Relaxed structures: HgCdTe2

The Cd and Hg atoms of HgCdTe2 were arranged in different patterns on the sites that they share. All patterns used one cell of 16 atoms with 8 of these sites, and the atoms and the lattice relaxed.

HgCdTe2 (Ima2), relaxed in PBE (GPAW):
{"group": "Ima2", "cell": {"a": 9.366, "b": 9.363, "c": 13.246}, "sites": [["Cd", "4a", 0, 0, 0.9997], ["Cd", "4b", 0.25, 0.7493, 0.25], ["Hg", "4a", 0, 0, 0.5001], ["Hg", "4b", 0.25, 0.25, 0.2499], ["Te", "4b", 0.25, 0.501, 0.3756], ["Te", "4b", 0.25, 0.5013, 0.8745], ["Te", "8c", 0.0012, 0.7488, 0.625]]}

HgCdTe2 (F-43m), relaxed in PBE (GPAW):
{"group": "F-43m", "cell": {"a": 13.244}, "sites": [["Cd", "16e", 0.1248, 0.1248, 0.8752], ["Hg", "16e", 0.1251, 0.1251, 0.3749], ["Te", "4a", 0, 0, 0], ["Te", "4b", 0, 0, 0.5], ["Te", "24g", 0.0011, 0.25, 0.75]]}
